Relaxed structures: Gd2CuO4

A uniaxial stress strained Gd2CuO4 along [110]. Positive strain is tensile. The atoms and the rest of the lattice relaxed, so that the only stress is the imposed one.

Gd2CuO4 (I4/mmm), -0.5% uniaxial strain along [110], spin-polarized, relaxed in PBEsol (VASP):
{"group": "Fmmm", "cell": {"a": 5.429, "b": 5.463, "c": 11.796}, "sites": [["Cu", "4a", 0, 0, 0], ["Gd", "8i", 0, 0, 0.35], ["O", "8e", 0.25, 0.25, 0], ["O", "8f", 0.25, 0.25, 0.25]]}

Gd2CuO4 (I4/mmm), -1% uniaxial strain along [110], spin-polarized, relaxed in PBEsol (VASP):
{"group": "Fmmm", "cell": {"a": 5.401, "b": 5.47, "c": 11.809}, "sites": [["Cu", "4a", 0, 0, 0], ["Gd", "8i", 0, 0, 0.3501], ["O", "8e", 0.25, 0.25, 0], ["O", "8f", 0.25, 0.25, 0.25]]}

Gd2CuO4 (I4/mmm), -1.5% uniaxial strain along [110], spin-polarized, relaxed in PBEsol (VASP):
{"group": "Fmmm", "cell": {"a": 5.374, "b": 5.477, "c": 11.821}, "sites": [["Cu", "4a", 0, 0, 0], ["Gd", "8i", 0, 0, 0.3502], ["O", "8e", 0.25, 0.25, 0], ["O", "8f", 0.25, 0.25, 0.25]]}

Gd2CuO4 (I4/mmm), -1.5% uniaxial strain along [110], other dimensions held, spin-polarized, relaxed in PBEsol (VASP):
{"group": "Fmmm", "cell": {"a": 5.374, "b": 5.456, "c": 11.784}, "sites": [["Cu", "4a", 0, 0, 0], ["Gd", "8i", 0, 0, 0.3504], ["O", "8e", 0.25, 0.25, 0], ["O", "8f", 0.25, 0.25, 0.25]]}
